Relaxed structures: Mo3S2Se4

Biaxial strain was applied to Mo3S2Se4 in the (001) plane. Positive strain is tensile. Indices refer to the conventional cell of the ordered crystal (Cm). The atoms and the rest of the lattice relaxed, so that the only stress is the imposed one.

Mo3S2Se4 (Cm), relaxed in rev-vdW-DF2 (VASP):
{"group": "Cm", "cell": {"a": 12.88, "b": 3.261, "c": 9.871, "beta": 121.93}, "sites": [["Mo", "2a", 0.0575, 0.5, 0.1073], ["Mo", "2a", 0.2274, 0, 0.447], ["Mo", "2a", 0.3908, 0.5, 0.7768], ["S", "2a", 0.052, 0.5, 0.8591], ["S", "2a", 0.3888, 0.5, 0.5313], ["Se", "2a", 0.1608, 0.5, 0.5842], ["Se", "2a", 0.2324, 0, 0.1927], ["Se", "2a", 0.3269, 0, 0.9169], ["Se", "2a", 0.498, 0.5, 0.251]]}

Mo3S2Se4 (Cm), +0.75% biaxial strain in the (001) plane, relaxed in r2SCAN+D3(BJ) (VASP):
{"group": "Cm", "cell": {"a": 12.98, "b": 3.284, "c": 9.884, "beta": 122.27}, "sites": [["Mo", "2a", 0.0577, 0.5, 0.1076], ["Mo", "2a", 0.2273, 0, 0.4472], ["Mo", "2a", 0.3907, 0.5, 0.7771], ["S", "2a", 0.0497, 0.5, 0.8592], ["S", "2a", 0.3865, 0.5, 0.5315], ["Se", "2a", 0.0003, 0, 0.2503], ["Se", "2a", 0.1632, 0.5, 0.5837], ["Se", "2a", 0.23, 0, 0.193], ["Se", "2a", 0.3294, 0, 0.9166]]}

Mo3S2Se4 (Cm), +0.75% biaxial strain in the (001) plane, relaxed in rev-vdW-DF2 (VASP):
{"group": "Cm", "cell": {"a": 12.977, "b": 3.285, "c": 9.885, "beta": 122.27}, "sites": [["Mo", "2a", 0.1091, 0, 0.2229], ["Mo", "2a", 0.2725, 0.5, 0.5527], ["Mo", "2a", 0.4423, 0, 0.8924], ["S", "2a", 0.1124, 0, 0.4687], ["S", "2a", 0.4492, 0, 0.141], ["Se", "2a", 0.001, 0, 0.7493], ["Se", "2a", 0.172, 0.5, 0.0832], ["Se", "2a", 0.2686, 0.5, 0.8073], ["Se", "2a", 0.3382, 0, 0.4161]]}

Mo3S2Se4 (Cm), +1.5% biaxial strain in the (001) plane, relaxed in r2SCAN+D3(BJ) (VASP):
{"group": "Cm", "cell": {"a": 13.077, "b": 3.309, "c": 9.893, "beta": 122.57}, "sites": [["Mo", "2a", 0.0578, 0.5, 0.1079], ["Mo", "2a", 0.2273, 0, 0.4475], ["Mo", "2a", 0.3908, 0.5, 0.7774], ["S", "2a", 0.0486, 0.5, 0.859], ["S", "2a", 0.3853, 0.5, 0.5314], ["Se", "2a", 0.0013, 0, 0.2502], ["Se", "2a", 0.1642, 0.5, 0.5836], ["Se", "2a", 0.2288, 0, 0.1928], ["Se", "2a", 0.3305, 0, 0.9166]]}

Mo3S2Se4 (Cm), +1.5% biaxial strain in the (001) plane, relaxed in rev-vdW-DF2 (VASP):
{"group": "Cm", "cell": {"a": 13.074, "b": 3.309, "c": 9.896, "beta": 122.58}, "sites": [["Mo", "2a", 0.109, 0, 0.2226], ["Mo", "2a", 0.2725, 0.5, 0.5525], ["Mo", "2a", 0.4421, 0, 0.8921], ["S", "2a", 0.1135, 0, 0.4688], ["S", "2a", 0.4504, 0, 0.1411], ["Se", "2a", 0.0001, 0, 0.7495], ["Se", "2a", 0.1709, 0.5, 0.0833], ["Se", "2a", 0.2697, 0.5, 0.8074], ["Se", "2a", 0.3371, 0, 0.4163]]}

Mo3S2Se4 (Cm), +2.25% biaxial strain in the (001) plane, relaxed in r2SCAN+D3(BJ) (VASP):
{"group": "Cm", "cell": {"a": 13.173, "b": 3.333, "c": 9.899, "beta": 122.83}, "sites": [["Mo", "2a", 0.058, 0.5, 0.1082], ["Mo", "2a", 0.2274, 0, 0.4477], ["Mo", "2a", 0.3909, 0.5, 0.7777], ["S", "2a", 0.0473, 0.5, 0.8586], ["S", "2a", 0.3841, 0.5, 0.5311], ["Se", "2a", 0.0023, 0, 0.2502], ["Se", "2a", 0.1654, 0.5, 0.5837], ["Se", "2a", 0.2277, 0, 0.1924], ["Se", "2a", 0.3316, 0, 0.9168]]}

Mo3S2Se4 (Cm), +2.25% biaxial strain in the (001) plane, relaxed in rev-vdW-DF2 (VASP):
{"group": "Cm", "cell": {"a": 13.17, "b": 3.334, "c": 9.906, "beta": 122.87}, "sites": [["Mo", "2a", 0.0581, 0.5, 0.1082], ["Mo", "2a", 0.2276, 0, 0.4477], ["Mo", "2a", 0.3911, 0.5, 0.7777], ["S", "2a", 0.0484, 0.5, 0.8586], ["S", "2a", 0.3853, 0.5, 0.531], ["Se", "2a", 0.001, 0, 0.2503], ["Se", "2a", 0.164, 0.5, 0.5836], ["Se", "2a", 0.2291, 0, 0.1923], ["Se", "2a", 0.3302, 0, 0.9168]]}

Mo3S2Se4 (Cm), +2.25% biaxial strain in the (001) plane, other dimensions held, relaxed in r2SCAN+D3(BJ) (VASP):
{"group": "Cm", "cell": {"a": 13.174, "b": 3.333, "c": 9.935, "beta": 122.53}, "sites": [["Mo", "2a", 0.0578, 0.5, 0.1079], ["Mo", "2a", 0.2274, 0, 0.4476], ["Mo", "2a", 0.3908, 0.5, 0.7774], ["S", "2a", 0.0471, 0.5, 0.8586], ["S", "2a", 0.3839, 0.5, 0.5311], ["Se", "2a", 0.0027, 0, 0.2504], ["Se", "2a", 0.1657, 0.5, 0.5839], ["Se", "2a", 0.2274, 0, 0.1924], ["Se", "2a", 0.3319, 0, 0.917]]}

Mo3S2Se4 (Cm), +2.25% biaxial strain in the (001) plane, other dimensions held, relaxed in rev-vdW-DF2 (VASP):
{"group": "Cm", "cell": {"a": 13.171, "b": 3.334, "c": 9.934, "beta": 122.51}, "sites": [["Mo", "2a", 0.0579, 0.5, 0.1079], ["Mo", "2a", 0.2276, 0, 0.4476], ["Mo", "2a", 0.391, 0.5, 0.7774], ["S", "2a", 0.0481, 0.5, 0.8583], ["S", "2a", 0.3849, 0.5, 0.5307], ["Se", "2a", 0.0015, 0, 0.2508], ["Se", "2a", 0.1645, 0.5, 0.5842], ["Se", "2a", 0.2287, 0, 0.192], ["Se", "2a", 0.3306, 0, 0.9172]]}
